Relaxed structures: Si3C

Biaxial strain was applied to Si3C in the (001) plane. Positive strain is tensile. The atoms and the rest of the lattice relaxed, so that the only stress is the imposed one.

Si3C (C2/m), relaxed in PBEsol (our DFT code):
{"group": "C2/m", "cell": {"a": 12.743, "b": 3.334, "c": 6.084, "beta": 115.43}, "sites": [["C", "4i", 0.0306, 0, 0.4076], ["Si", "4i", 0.007, 0.5, 0.7973], ["Si", "4i", 0.2016, 0.5, 0.0376], ["Si", "4i", 0.2024, 0, 0.5525]]}

Si3C (C2/m), relaxed in r2SCAN (our DFT code):
{"group": "C2/m", "cell": {"a": 12.879, "b": 3.402, "c": 6.078, "beta": 116.09}, "sites": [["C", "4i", 0.0298, 0, 0.3997], ["Si", "4i", 0.0137, 0.5, 0.8061], ["Si", "4i", 0.2028, 0, 0.5452], ["Si", "4i", 0.2073, 0.5, 0.0434]]}

Si3C (C2/m), relaxed in HSE06 (our DFT code):
{"group": "C2/m", "cell": {"a": 12.816, "b": 3.4, "c": 6.072, "beta": 115.99}, "sites": [["C", "4i", 0.0296, 0, 0.4014], ["Si", "4i", 0.0136, 0.5, 0.8041], ["Si", "4i", 0.2032, 0, 0.5463], ["Si", "4i", 0.2075, 0.5, 0.0432]]}

Si3C (C2/m), relaxed in LDA (SIESTA):
{"group": "C2/m", "cell": {"a": 12.72, "b": 3.335, "c": 6.062, "beta": 115.57}, "sites": [["C", "4i", 0.0305, 0, 0.406], ["Si", "4i", 0.0084, 0.5, 0.7995], ["Si", "4i", 0.2026, 0, 0.5511], ["Si", "4i", 0.2028, 0.5, 0.0389]]}

Si3C (C2/m), -1.5% biaxial strain in the (001) plane, relaxed in PBEsol (our DFT code):
{"group": "C2/m", "cell": {"a": 12.548, "b": 3.282, "c": 6.163, "beta": 114.76}, "sites": [["C", "4i", 0.0323, 0, 0.4125], ["Si", "4i", 0.0025, 0.5, 0.7894], ["Si", "4i", 0.1981, 0.5, 0.0356], ["Si", "4i", 0.204, 0, 0.561]]}

Si3C (C2/m), -1.5% biaxial strain in the (001) plane, relaxed in r2SCAN (our DFT code):
{"group": "C2/m", "cell": {"a": 12.677, "b": 3.351, "c": 6.107, "beta": 115.29}, "sites": [["C", "4i", 0.0303, 0, 0.4014], ["Si", "4i", 0.0122, 0.5, 0.8032], ["Si", "4i", 0.2027, 0, 0.5486], ["Si", "4i", 0.2059, 0.5, 0.0447]]}

Si3C (C2/m), -1.5% biaxial strain in the (001) plane, relaxed in HSE06 (our DFT code):
{"group": "C2/m", "cell": {"a": 12.62, "b": 3.349, "c": 6.1, "beta": 115.22}, "sites": [["C", "4i", 0.0301, 0, 0.4029], ["Si", "4i", 0.0122, 0.5, 0.8013], ["Si", "4i", 0.2032, 0, 0.5494], ["Si", "4i", 0.2061, 0.5, 0.0445]]}

Si3C (C2/m), -1.5% biaxial strain in the (001) plane, relaxed in LDA (SIESTA):
{"group": "C2/m", "cell": {"a": 12.522, "b": 3.286, "c": 6.124, "beta": 114.83}, "sites": [["C", "4i", 0.032, 0, 0.4101], ["Si", "4i", 0.0044, 0.5, 0.7929], ["Si", "4i", 0.1996, 0.5, 0.0368], ["Si", "4i", 0.2039, 0, 0.5591]]}

Si3C (C2/m), -0.75% biaxial strain in the (001) plane, relaxed in PBEsol (our DFT code):
{"group": "C2/m", "cell": {"a": 12.643, "b": 3.307, "c": 6.124, "beta": 115.08}, "sites": [["C", "4i", 0.0314, 0, 0.4101], ["Si", "4i", 0.0049, 0.5, 0.7935], ["Si", "4i", 0.1999, 0.5, 0.0366], ["Si", "4i", 0.2032, 0, 0.557]]}

Si3C (C2/m), -0.75% biaxial strain in the (001) plane, relaxed in r2SCAN (our DFT code):
{"group": "C2/m", "cell": {"a": 12.774, "b": 3.377, "c": 6.092, "beta": 115.68}, "sites": [["C", "4i", 0.03, 0, 0.4006], ["Si", "4i", 0.013, 0.5, 0.8047], ["Si", "4i", 0.2027, 0, 0.5468], ["Si", "4i", 0.2067, 0.5, 0.0442]]}

Si3C (C2/m), -0.75% biaxial strain in the (001) plane, relaxed in HSE06 (our DFT code):
{"group": "C2/m", "cell": {"a": 12.716, "b": 3.374, "c": 6.086, "beta": 115.6}, "sites": [["C", "4i", 0.0298, 0, 0.4021], ["Si", "4i", 0.013, 0.5, 0.8028], ["Si", "4i", 0.2032, 0, 0.5479], ["Si", "4i", 0.2069, 0.5, 0.0439]]}

Si3C (C2/m), -0.75% biaxial strain in the (001) plane, relaxed in LDA (SIESTA):
{"group": "C2/m", "cell": {"a": 12.617, "b": 3.311, "c": 6.093, "beta": 115.2}, "sites": [["C", "4i", 0.0312, 0, 0.408], ["Si", "4i", 0.0065, 0.5, 0.7962], ["Si", "4i", 0.2013, 0.5, 0.0378], ["Si", "4i", 0.2033, 0, 0.5552]]}

Si3C (C2/m), +0.75% biaxial strain in the (001) plane, relaxed in PBEsol (our DFT code):
{"group": "C2/m", "cell": {"a": 12.834, "b": 3.356, "c": 6.055, "beta": 115.78}, "sites": [["C", "4i", 0.03, 0, 0.4061], ["Si", "4i", 0.0084, 0.5, 0.7995], ["Si", "4i", 0.2019, 0, 0.549], ["Si", "4i", 0.2027, 0.5, 0.0379]]}

Si3C (C2/m), +0.75% biaxial strain in the (001) plane, relaxed in r2SCAN (our DFT code):
{"group": "C2/m", "cell": {"a": 12.967, "b": 3.428, "c": 6.069, "beta": 116.44}, "sites": [["C", "4i", 0.0296, 0, 0.3994], ["Si", "4i", 0.0141, 0.5, 0.8068], ["Si", "4i", 0.2029, 0, 0.5441], ["Si", "4i", 0.2078, 0.5, 0.0423]]}

Si3C (C2/m), +0.75% biaxial strain in the (001) plane, relaxed in HSE06 (our DFT code):
{"group": "C2/m", "cell": {"a": 12.908, "b": 3.425, "c": 6.064, "beta": 116.37}, "sites": [["C", "4i", 0.0294, 0, 0.4011], ["Si", "4i", 0.0141, 0.5, 0.8049], ["Si", "4i", 0.2034, 0, 0.5453], ["Si", "4i", 0.208, 0.5, 0.0421]]}

Si3C (C2/m), +0.75% biaxial strain in the (001) plane, relaxed in LDA (SIESTA):
{"group": "C2/m", "cell": {"a": 12.808, "b": 3.361, "c": 6.032, "beta": 115.86}, "sites": [["C", "4i", 0.0299, 0, 0.4042], ["Si", "4i", 0.0098, 0.5, 0.8018], ["Si", "4i", 0.2022, 0, 0.5476], ["Si", "4i", 0.204, 0.5, 0.0391]]}

Si3C (C2/m), +1.5% biaxial strain in the (001) plane, relaxed in PBEsol (our DFT code):
{"group": "C2/m", "cell": {"a": 12.929, "b": 3.381, "c": 6.009, "beta": 115.99}, "sites": [["C", "4i", 0.0291, 0, 0.4038], ["Si", "4i", 0.0101, 0.5, 0.8023], ["Si", "4i", 0.2009, 0, 0.5442], ["Si", "4i", 0.2039, 0.5, 0.0384]]}

Si3C (C2/m), +1.5% biaxial strain in the (001) plane, relaxed in r2SCAN (our DFT code):
{"group": "C2/m", "cell": {"a": 13.063, "b": 3.453, "c": 6.056, "beta": 116.78}, "sites": [["C", "4i", 0.0293, 0, 0.399], ["Si", "4i", 0.0146, 0.5, 0.8077], ["Si", "4i", 0.2029, 0, 0.5428], ["Si", "4i", 0.2082, 0.5, 0.0411]]}

Si3C (C2/m), +1.5% biaxial strain in the (001) plane, relaxed in HSE06 (our DFT code):
{"group": "C2/m", "cell": {"a": 13.004, "b": 3.451, "c": 6.056, "beta": 116.74}, "sites": [["C", "4i", 0.0292, 0, 0.4007], ["Si", "4i", 0.0145, 0.5, 0.8057], ["Si", "4i", 0.2035, 0, 0.5443], ["Si", "4i", 0.2084, 0.5, 0.0411]]}

Si3C (C2/m), +1.5% biaxial strain in the (001) plane, relaxed in LDA (SIESTA):
{"group": "C2/m", "cell": {"a": 12.903, "b": 3.386, "c": 5.995, "beta": 116.12}, "sites": [["C", "4i", 0.0293, 0, 0.4026], ["Si", "4i", 0.0111, 0.5, 0.8039], ["Si", "4i", 0.2016, 0, 0.5439], ["Si", "4i", 0.2049, 0.5, 0.0391]]}

Si3C (C2/m), +1.5% biaxial strain in the (001) plane, other dimensions held, relaxed in PBEsol (our DFT code) (doubtful):
{"group": "C2/m", "cell": {"a": 12.93, "b": 3.381, "c": 6.106, "beta": 115.75}, "sites": [["C", "4i", 0.0294, 0, 0.4051], ["Si", "4i", 0.0106, 0.5, 0.8009], ["Si", "4i", 0.2017, 0, 0.5478], ["Si", "4i", 0.2044, 0.5, 0.0407]]}

Si3C (C2/m), +1.5% biaxial strain in the (001) plane, other dimensions held, relaxed in r2SCAN (our DFT code):
{"group": "C2/m", "cell": {"a": 13.064, "b": 3.453, "c": 6.101, "beta": 116.43}, "sites": [["C", "4i", 0.0294, 0, 0.3991], ["Si", "4i", 0.015, 0.5, 0.8075], ["Si", "4i", 0.2031, 0, 0.5441], ["Si", "4i", 0.2084, 0.5, 0.0426]]}

Si3C (C2/m), +1.5% biaxial strain in the (001) plane, other dimensions held, relaxed in HSE06 (our DFT code):
{"group": "C2/m", "cell": {"a": 13.004, "b": 3.451, "c": 6.091, "beta": 116.32}, "sites": [["C", "4i", 0.0292, 0, 0.4008], ["Si", "4i", 0.015, 0.5, 0.8056], ["Si", "4i", 0.2036, 0, 0.5452], ["Si", "4i", 0.2086, 0.5, 0.0424]]}

Si3C (C2/m), +1.5% biaxial strain in the (001) plane, other dimensions held, relaxed in LDA (SIESTA):
{"group": "C2/m", "cell": {"a": 12.903, "b": 3.386, "c": 6.083, "beta": 115.91}, "sites": [["C", "4i", 0.0295, 0, 0.4038], ["Si", "4i", 0.0114, 0.5, 0.8027], ["Si", "4i", 0.2022, 0, 0.547], ["Si", "4i", 0.2053, 0.5, 0.0411]]}
